Computed properties of Ti4FeAu (P4/mmm)

This crystal was derived from Ti4RuPd (P4/mmm) by replacing Pd by Au, then replacing Ru by Fe.

Method
The geometry is from r2SCAN (VASP, 450 eV cutoff) under symmetry constraints. Single-point runs followed with PBEsol+SOC (VASP) and RPA@r2SCAN (VASP). Values from PBEsol (VASP) follow a separate relaxation.

Computing times, on virtual CPUs of a shared Intel Xeon server
Method | k-points | One run
r2SCAN (VASP) | 13×13×4 | not given
PBEsol (VASP) | 13×13×4 | not given
PBEsol+SOC (VASP) | 13×13×4 | not given
LAK (VASP) | 13×13×4 | not given
OFR2 (VASP) | 13×13×4 | not given
RPA@r2SCAN (VASP) | n/a | not given
PBEsol+DMFT (w2dynamics) | 16×16×4 | 19 min on 8 CPUs
One run is the wall time to compute the 6-atom cell from scratch, at fixed geometry with those k-points, plus any analysis of its bands, orbitals and charges, which differs between methods. The RPA's time for a cell covers about twenty starts of its program, on the primitive cell and several k-meshes, which count as one run. DMFT's k-points and times are for primitive cells, which can have fewer atoms, and one run covers its bands and all the iterations of its loop.

The properties listed below are for a state with no moment on Fe. The RPA's numerical error is about 5 meV per atom in a crystal with a clear gap and 15 in one without, or at times three times that, so it doesn't resolve smaller differences. Its formation energies count from magnetic elements whose own energies can be 0.1 to 0.2 eV per atom off. The density of states is a broadened average over interpolated bands, and can be 20% or more from the value at the Fermi level itself.

Structure
The crystal is tetragonal (P4/mmm). Its primitive cell in extended XYZ format, in Å:
6
Lattice="0 2.0981 -2.0981 0 2.0981 2.0981 10.5678 0 0" pbc="T T T"
Ti 3.341 0 0
Ti 7.226 0 0
Ti 1.465 2.098 0
Ti 9.103 2.098 0
Fe 0 0 0
Au 5.284 2.098 0

Properties
Method | Formation energy (eV/atom) | Volume per atom (Å³) | Density of states at E_F (states/eV per atom)
r2SCAN | −0.254 | 15.51 | 0.54
PBEsol | −0.334 | 15.04 | 0.61
PBEsol+SOC | n/a | n/a | 0.65
RPA@r2SCAN | −0.257 | n/a | n/a

It has no band gap in r2SCAN, and the states at the Fermi level are mainly Ti d. Dynamical mean-field theory (PBEsol+DMFT in w2dynamics; U = 6.6 eV and J = 0.82 eV on Fe d; U = 3.7 eV and J = 0.57 eV on Ti d) describes the paramagnet at 600 K. Such results depend on U and J. The paramagnet is a Fermi liquid. It has a mass enhancement of 1.2 and no large unscreened d moment.

Stability
At 0 K, the machine-learned potential SevenNet-0 finds it unstable, with imaginary vibration in a supercell of 24 atoms (down to 32i cm⁻¹).